Relaxed structures: TaMoN2

One point defect at a time was put into TaMoN2: N vacancy; Mo vacancy; C interstitial. The perfect cell has 36 atoms. Its lattice was held, and the atoms relaxed.

A neutral N vacancy in TaMoN2 (P-3m1), 36-atom cell, relaxed in PBE (Quantum ESPRESSO):
{"group": "R3m", "cell": {"a": 8.677, "c": 17.348}, "sites": [["Mo", "9b", 0.2214, 0.4428, 0.1113], ["Mo", "9b", 0.2215, 0.1107, 0.7779], ["Mo", "9b", 0.2221, 0.4443, 0.7768], ["N", "3a", 0, 0, 0.5259], ["N", "3a", 0, 0, 0.8611], ["N", "9b", 0.1094, 0.5547, 0.0287], ["N", "9b", 0.1105, 0.5552, 0.3627], ["N", "9b", 0.1108, 0.2217, 0.0282], ["N", "18c", 0.0006, 0.3309, 0.1938], ["Ta", "9b", 0.2208, 0.1104, 0.6106], ["Ta", "9b", 0.2218, 0.4436, 0.9451], ["Ta", "9b", 0.2219, 0.4438, 0.6107]]}

A neutral Mo vacancy in TaMoN2 (P-3m1), 36-atom cell, relaxed in PBE (Quantum ESPRESSO):
{"group": "R-3m", "cell": {"a": 8.677, "c": 17.348}, "sites": [["Mo", "6c", 0, 0, 0.3317], ["Mo", "18f", 0, 0.3398, 0], ["N", "18h", 0.1011, 0.5505, 0.7489], ["N", "18h", 0.1101, 0.2203, 0.4172], ["N", "18h", 0.1106, 0.2212, 0.7506], ["Ta", "3b", 0, 0, 0.5], ["Ta", "6c", 0, 0, 0.1572], ["Ta", "18g", 0, 0.3345, 0.5]]}

A neutral C interstitial in TaMoN2 (P-3m1), 36-atom cell, relaxed in PBE (Quantum ESPRESSO):
{"group": "R3m", "cell": {"a": 8.677, "c": 17.348}, "sites": [["C", "3a", 0, 0, 0.1153], ["Mo", "9b", 0.0805, 0.5402, 0.8915], ["Mo", "9b", 0.1098, 0.5549, 0.2228], ["Mo", "9b", 0.1103, 0.2207, 0.888], ["N", "3a", 0, 0, 0.1918], ["N", "3a", 0, 0, 0.4729], ["N", "3a", 0, 0, 0.8065], ["N", "9b", 0.2162, 0.1081, 0.6408], ["N", "9b", 0.2214, 0.4429, 0.6386], ["N", "9b", 0.2222, 0.4443, 0.969], ["N", "18c", 0.0001, 0.3336, 0.8061], ["Ta", "9b", 0.1019, 0.551, 0.718], ["Ta", "9b", 0.1089, 0.2178, 0.3892], ["Ta", "9b", 0.1102, 0.2204, 0.7231]]}
